Relaxed structures: BaCa3O4

Biaxial strain was applied to BaCa3O4 in the (010) plane. Positive strain is tensile. Indices refer to the conventional cell of the ordered crystal (C2/m). The atoms and the rest of the lattice relaxed, so that the only stress is the imposed one.

BaCa3O4 (C2/m), relaxed in PBEsol (Quantum ESPRESSO):
{"group": "C2/m", "cell": {"a": 11.629, "b": 3.486, "c": 6.186, "beta": 100.21}, "sites": [["Ba", "2b", 0, 0.5, 0], ["Ca", "2c", 0, 0, 0.5], ["Ca", "4i", 0.2463, 0.5, 0.7374], ["O", "4i", 0.1264, 0.5, 0.3945], ["O", "4i", 0.1378, 0, 0.8504]]}

BaCa3O4 (C2/m), -0.75% biaxial strain in the (010) plane, relaxed in PBEsol (Quantum ESPRESSO):
{"group": "C2/m", "cell": {"a": 11.542, "b": 3.503, "c": 6.139, "beta": 100.21}, "sites": [["Ba", "2b", 0, 0.5, 0], ["Ca", "2c", 0, 0, 0.5], ["Ca", "4i", 0.247, 0.5, 0.7387], ["O", "4i", 0.1264, 0.5, 0.3955], ["O", "4i", 0.1383, 0, 0.8521]]}

BaCa3O4 (C2/m), -1.5% biaxial strain in the (010) plane, relaxed in PBEsol (Quantum ESPRESSO):
{"group": "C2/m", "cell": {"a": 11.455, "b": 3.521, "c": 6.092, "beta": 100.21}, "sites": [["Ba", "2b", 0, 0.5, 0], ["Ca", "2c", 0, 0, 0.5], ["Ca", "4i", 0.2476, 0.5, 0.7399], ["O", "4i", 0.1263, 0.5, 0.3964], ["O", "4i", 0.1388, 0, 0.8535]]}

BaCa3O4 (C2/m), -2.25% biaxial strain in the (010) plane, relaxed in PBEsol (Quantum ESPRESSO):
{"group": "C2/m", "cell": {"a": 11.368, "b": 3.54, "c": 6.046, "beta": 100.21}, "sites": [["Ba", "2b", 0, 0.5, 0], ["Ca", "2c", 0, 0, 0.5], ["Ca", "4i", 0.2482, 0.5, 0.7409], ["O", "4i", 0.1263, 0.5, 0.3973], ["O", "4i", 0.1392, 0, 0.8546]]}

BaCa3O4 (C2/m), -2.25% biaxial strain in the (010) plane, other dimensions held, relaxed in PBEsol (Quantum ESPRESSO):
{"group": "C2/m", "cell": {"a": 11.368, "b": 3.486, "c": 6.046, "beta": 100.21}, "sites": [["Ba", "2b", 0, 0.5, 0], ["Ca", "2c", 0, 0, 0.5], ["Ca", "4i", 0.2487, 0.5, 0.7406], ["O", "4i", 0.1263, 0.5, 0.3967], ["O", "4i", 0.1395, 0, 0.854]]}
